Trigonal GeAs2Te4 from first principles

This crystal was modelled from GeAs2Te4 (R-3m) by rearranging the Ge and As atoms into a pattern of space group R3m.

We optimised the atoms and lattice with plane-wave r2SCAN+rVV10 in VASP, keeping the symmetry. We then ran TASK (VASP) on the result. For comparison we relaxed it with rev-vdW-DF2 (VASP).

Computing times, on virtual CPUs of a shared Intel Xeon server
Method | k-points | One run
r2SCAN+rVV10 (VASP) | 9×9×9 | 11 min on 16 CPUs
rev-vdW-DF2 (VASP) | 9×9×9 | 4 min on 16 CPUs
TASK (VASP) | 9×9×9 | 9.7 min on 12 CPUs
One run is the wall time to compute the 14-atom cell from scratch, at fixed geometry with those k-points, plus any analysis of its bands, orbitals and charges, which differs between methods.

TASK is a meta-GGA for band gaps, whose exchange depends strongly on the kinetic energy density, with LDA correlation. The density of states is a broadened average over interpolated bands, and can be 20% or more from the value at the Fermi level itself. In r2SCAN+rVV10 another ordering, of space group R-3m, lies 4 meV/atom lower.

data_GeAs2Te4
_symmetry_space_group_name_H-M 'R3m'
_symmetry_Int_Tables_number 160
_cell_length_a 4.088
_cell_length_b 4.088
_cell_length_c 80.878
_cell_angle_alpha 90
_cell_angle_beta 90
_cell_angle_gamma 120
loop_
_atom_site_label
_atom_site_fract_x
_atom_site_fract_y
_atom_site_fract_z
Ge1 0 0 0.0003
As1 0 0 0.4998
As2 0 0 0.7116
Ge2 0 0 0.2129
As3 0 0 0.7879
As4 0 0 0.2892
Te1 0 0 0.0643
Te2 0 0 0.5644
Te3 0 0 0.4352
Te4 0 0 0.9366
Te5 0 0 0.1441
Te6 0 0 0.6456
Te7 0 0 0.3554
Te8 0 0 0.8529

Formation energy (eV/atom): r2SCAN+rVV10 gives −0.004, rev-vdW-DF2 gives −0.037
Volume per atom (Å³): r2SCAN+rVV10 gives 27.87, rev-vdW-DF2 gives 27.87
Density of states within 0.4 eV of E_F (states/eV per atom): r2SCAN+rVV10 gives 0.15, rev-vdW-DF2 gives 0.19, TASK gives 0.10

It has no band gap in r2SCAN+rVV10, and the states at the Fermi level are mainly Te p and As p.